Relaxed structures: In3GaP4

In In3GaP4, every In atom was replaced by Sc, Sb, Tl or Bi. Each began in the structure of In3GaP4, and the atoms and the lattice relaxed within its symmetry.

Sc3GaP4 (Pm), relaxed in PBEsol:
{"group": "Pm", "cell": {"a": 5.312, "b": 4.209, "c": 7.704, "beta": 90.32}, "sites": [["Ga", "1b", 0.4676, 0.5, 0.1648], ["P", "1a", 0.0763, 0, 0.6596], ["P", "1a", 0.5842, 0, 0.3177], ["P", "1b", 0.0238, 0.5, 0.1619], ["P", "1b", 0.5835, 0.5, 0.8591], ["Sc", "1a", 0.0931, 0, 0.3316], ["Sc", "1a", 0.5814, 0, 0.6642], ["Sc", "1b", 0.0901, 0.5, 0.8412]]}

Sb3GaP4 (Pm), unstable to distortion according to a learned potential, relaxed in PBEsol:
{"group": "Pm", "cell": {"a": 5.854, "b": 3.783, "c": 9.041, "beta": 96.41}, "sites": [["Ga", "1b", 0.5432, 0.5, 0.15], ["P", "1a", 0.0427, 0, 0.6579], ["P", "1a", 0.6393, 0, 0.2952], ["P", "1b", 0.1333, 0.5, 0.1508], ["P", "1b", 0.572, 0.5, 0.8777], ["Sb", "1a", 0.0717, 0, 0.3365], ["Sb", "1a", 0.485, 0, 0.6749], ["Sb", "1b", 0.0129, 0.5, 0.8569]]}

Tl3GaP4 (Pm), relaxed in PBEsol:
{"group": "Pm", "cell": {"a": 6.804, "b": 4.125, "c": 7.175, "beta": 90.01}, "sites": [["Ga", "1b", 0.5009, 0.5, 0.1659], ["P", "1a", 0.1195, 0, 0.6636], ["P", "1a", 0.6123, 0, 0.3137], ["P", "1b", 0.1516, 0.5, 0.1694], ["P", "1b", 0.6196, 0.5, 0.8547], ["Tl", "1a", 0.5001, 0, 0.6655], ["Tl", "1a", 0.9955, 0, 0.3258], ["Tl", "1b", 0.0005, 0.5, 0.8413]]}

Bi3GaP4 (Pm), unstable to distortion according to a learned potential, relaxed in PBEsol:
{"group": "Pm", "cell": {"a": 5.962, "b": 4.026, "c": 9.127, "beta": 92.19}, "sites": [["Bi", "1a", 0.0481, 0, 0.3343], ["Bi", "1a", 0.5229, 0, 0.6781], ["Bi", "1b", 0.0331, 0.5, 0.8544], ["Ga", "1b", 0.5219, 0.5, 0.1539], ["P", "1a", 0.0689, 0, 0.6586], ["P", "1a", 0.6056, 0, 0.2864], ["P", "1b", 0.1211, 0.5, 0.153], ["P", "1b", 0.5784, 0.5, 0.8813]]}

Bi3GaP4 (Pm), held on the lattice of In3GaP4, relaxed in r2SCAN:
{"group": "Pm", "cell": {"a": 6.721, "b": 4.082, "c": 7.089, "beta": 90.01}, "sites": [["Bi", "1a", 0.1496, 0, 0.1417], ["Bi", "1a", 0.3544, 0, 0.6812], ["Bi", "1b", 0.8968, 0.5, 0.8149], ["Ga", "1b", 0.592, 0.5, 0.2236], ["P", "1a", 0.7763, 0, 0.2931], ["P", "1a", 0.9245, 0, 0.5719], ["P", "1b", 0.2862, 0.5, 0.377], ["P", "1b", 0.52, 0.5, 0.8967]]}

Bi3GaP4 (Pm), held on the lattice of In3GaP4, relaxed in PBEsol:
{"group": "Pm", "cell": {"a": 6.689, "b": 4.066, "c": 7.055, "beta": 90.02}, "sites": [["Bi", "1a", 0.1612, 0, 0.128], ["Bi", "1a", 0.351, 0, 0.6672], ["Bi", "1b", 0.8856, 0.5, 0.8236], ["Ga", "1b", 0.598, 0.5, 0.2303], ["P", "1a", 0.7881, 0, 0.2905], ["P", "1a", 0.9281, 0, 0.5759], ["P", "1b", 0.2857, 0.5, 0.3803], ["P", "1b", 0.5023, 0.5, 0.9041]]}
